Trigonal Ta2NbW3C3 from first principles

This crystal was derived from Ta2NbMo3C3 (P3m1; itself made from Ta2C by substitution) by replacing Mo by W.

Structure relaxed by r2SCAN in our DFT code. Relaxed separately: PBEsol (our DFT code).

Computing times, on virtual CPUs of a shared AMD EPYC server
Method | k-points | One run
r2SCAN (our DFT code) | 12×12×2 | 49 s on 1 CPU
PBEsol (our DFT code) | 12×12×2 | 36 s on 1 CPU
mBEEF (VASP) | 12×12×2 | not given
r2SCAN+D3(BJ)-ATM (our DFT code) | 12×12×2 | 32 s on 1 CPU
HSE06 (our DFT code) | 11×11×2 | 67 s on 4 CPUs
One run is the wall time to compute the 9-atom cell from scratch, at fixed geometry with those k-points, plus any analysis of its bands, orbitals and charges, which differs between methods.

The formation energy's elemental references include diamond-cubic C. The resistivity is only the part that phonons cause in a perfect, ordered crystal, by the Boltzmann equation with harmonic phonons and no thermal expansion. In tests, half of 74 compounds measured 1.1 to 2 times r2SCAN's value, or 1.2 to 2.1 times PBEsol's, in part from their defects. A quarter measured more, carbides often several times as much, and a few about a third less than was computed. Spin-orbit coupling is left out, and can matter with Ta or W: in tests with Ta, W, Re, Ir and Pt, leaving it out put the resistivity 4 to 36% low. The mean over directions is the inverse of the mean conductivity, and is near a polycrystal's value.

data_Ta2NbW3C3
_symmetry_space_group_name_H-M 'P3m1'
_symmetry_Int_Tables_number 156
_cell_length_a 3.089
_cell_length_b 3.089
_cell_length_c 14.296
_cell_angle_alpha 90
_cell_angle_beta 90
_cell_angle_gamma 120
loop_
_atom_site_label
_atom_site_fract_x
_atom_site_fract_y
_atom_site_fract_z
C1 0.3333 0.6667 0.0032
C2 0.3333 0.6667 0.335
C3 0.3333 0.6667 0.6678
Nb1 0 0 0.9153
W1 0.6667 0.3333 0.0841
W2 0.6667 0.3333 0.4165
W3 0.6667 0.3333 0.7491
Ta1 0 0 0.248
Ta2 0 0 0.581

At 0 K, r2SCAN finds no imaginary vibration in a supercell of 450 atoms.

Formation energy (eV/atom): r2SCAN gives −0.386, PBEsol gives −0.383
Volume per atom (Å³): r2SCAN gives 13.12, PBEsol gives 12.94
Resistivity from phonons at 300 K (mean over directions), in μΩ cm: r2SCAN gives 13.4, PBEsol gives 11.7
Bulk modulus (GPa): PBEsol gives 296

It has no band gap in r2SCAN, and the states at the Fermi level are mainly W d and Ta d. It has none in HSE06 either.